Relaxed structures: HfRh2Cu

One point defect at a time was put into HfRh2Cu: Hf-on-Cu antisite; O interstitial. The perfect cell has 32 atoms. Its lattice was held, and the atoms relaxed.

A neutral Hf-on-Cu antisite in HfRh2Cu (P4/mmm), 32-atom cell, relaxed in r2SCAN (VASP):
{"group": "I4/mmm", "cell": {"a": 7.997, "c": 14.551}, "sites": [["Cu", "2b", 0, 0, 0.5], ["Cu", "4c", 0, 0.5, 0], ["Cu", "4d", 0, 0.5, 0.25], ["Cu", "4e", 0, 0, 0.2433], ["Hf", "2a", 0, 0, 0], ["Hf", "8f", 0.25, 0.25, 0.25], ["Hf", "8h", 0.2344, 0.2344, 0.5], ["Rh", "16n", 0, 0.2476, 0.3715], ["Rh", "16n", 0, 0.2573, 0.1212]]}

A neutral Hf-on-Cu antisite in HfRh2Cu (P4/mmm), 32-atom cell, relaxed in PBEsol (VASP):
{"group": "I4/mmm", "cell": {"a": 7.925, "c": 14.572}, "sites": [["Cu", "2a", 0, 0, 0], ["Cu", "4c", 0, 0.5, 0], ["Cu", "4d", 0, 0.5, 0.25], ["Cu", "4e", 0, 0, 0.2563], ["Hf", "2b", 0, 0, 0.5], ["Hf", "8f", 0.25, 0.25, 0.25], ["Hf", "8h", 0.2349, 0.2349, 0], ["Rh", "16n", 0, 0.2478, 0.1283], ["Rh", "16n", 0, 0.2572, 0.3785]]}

A neutral O interstitial in HfRh2Cu (P4/mmm), 32-atom cell, relaxed in r2SCAN (VASP):
{"group": "Immm", "cell": {"a": 7.997, "b": 7.997, "c": 14.551}, "sites": [["Cu", "4e", 0.248, 0.5, 0.5], ["Cu", "4f", 0.2384, 0, 0.5], ["Cu", "8m", 0.2479, 0, 0.2492], ["Hf", "4g", 0, 0.2387, 0], ["Hf", "4h", 0, 0.256, 0.5], ["Hf", "8l", 0, 0.2427, 0.2523], ["O", "2d", 0, 0.5, 0], ["Rh", "4i", 0, 0, 0.1257], ["Rh", "4i", 0, 0, 0.3767], ["Rh", "4j", 0, 0.5, 0.1419], ["Rh", "4j", 0, 0.5, 0.372], ["Rh", "16o", 0.2497, 0.2491, 0.126]]}

A neutral O interstitial in HfRh2Cu (P4/mmm), 32-atom cell, relaxed in PBEsol (VASP):
{"group": "Immm", "cell": {"a": 7.925, "b": 7.925, "c": 14.572}, "sites": [["Cu", "4e", 0.2481, 0.5, 0.5], ["Cu", "4f", 0.2383, 0, 0.5], ["Cu", "8m", 0.2488, 0, 0.2493], ["Hf", "4g", 0, 0.2374, 0], ["Hf", "4h", 0, 0.255, 0.5], ["Hf", "8l", 0, 0.244, 0.2522], ["O", "2d", 0, 0.5, 0], ["Rh", "4i", 0, 0, 0.1264], ["Rh", "4i", 0, 0, 0.376], ["Rh", "4j", 0, 0.5, 0.1402], ["Rh", "4j", 0, 0.5, 0.3727], ["Rh", "16o", 0.2498, 0.2491, 0.1259]]}
